Relaxed structures: MgZnO2

One point defect at a time was put into strained MgZnO2: O vacancy; Mg vacancy. The perfect cell has 32 atoms. Its lattice was held, and the atoms relaxed.

MgZnO2 (I-42d), under +0.75% of biaxial strain in the (001) plane, relaxed in PBEsol (VASP):
{"group": "I-42d", "cell": {"a": 4.576, "c": 9.089}, "sites": [["Mg", "4b", 0, 0, 0.5], ["O", "8d", 0.2476, 0.25, 0.625], ["Zn", "4a", 0, 0, 0]]}

A neutral O vacancy in MgZnO2 (I-42d), under +0.75% of biaxial strain in the (001) plane, 32-atom cell, relaxed in PBEsol (VASP):
{"group": "C2", "cell": {"a": 9.153, "b": 9.153, "c": 10.176, "beta": 116.72}, "sites": [["Mg", "4c", 0.0555, 0.0628, 0.3703], ["Mg", "4c", 0.0638, 0.3115, 0.8757], ["Mg", "4c", 0.0654, 0.5612, 0.3772], ["Mg", "4c", 0.0678, 0.8142, 0.8711], ["O", "2a", 0, 0.1875, 0], ["O", "2b", 0, 0.4356, 0.5], ["O", "2b", 0, 0.9383, 0.5], ["O", "4c", 0.1217, 0.9357, 0.2483], ["O", "4c", 0.1222, 0.4386, 0.2472], ["O", "4c", 0.1235, 0.6854, 0.7475], ["O", "4c", 0.1359, 0.1841, 0.7586], ["O", "4c", 0.2458, 0.1852, 0.4966], ["O", "4c", 0.2487, 0.4374, 0.0011], ["Zn", "4c", 0.158, 0.5732, 0.1058], ["Zn", "4c", 0.1875, 0.0613, 0.1241], ["Zn", "4c", 0.1886, 0.31, 0.6267], ["Zn", "4c", 0.19, 0.8144, 0.6257]]}

A neutral Mg vacancy in MgZnO2 (I-42d), under +0.75% of biaxial strain in the (001) plane, 32-atom cell, spin-polarized, relaxed in PBEsol (VASP):
{"group": "I-4", "cell": {"a": 6.472, "c": 18.179}, "sites": [["Mg", "2a", 0, 0, 0], ["Mg", "2c", 0, 0.5, 0.25], ["Mg", "2d", 0, 0.5, 0.75], ["Mg", "8g", 0.2493, 0.2506, 0.875], ["O", "8g", 0.0005, 0.7472, 0.3137], ["O", "8g", 0.0024, 0.7533, 0.0635], ["O", "8g", 0.0036, 0.2469, 0.81], ["O", "8g", 0.0054, 0.2844, 0.5685], ["Zn", "4e", 0, 0, 0.2523], ["Zn", "4f", 0, 0.5, 0.0042], ["Zn", "8g", 0.2455, 0.7531, 0.8738]]}
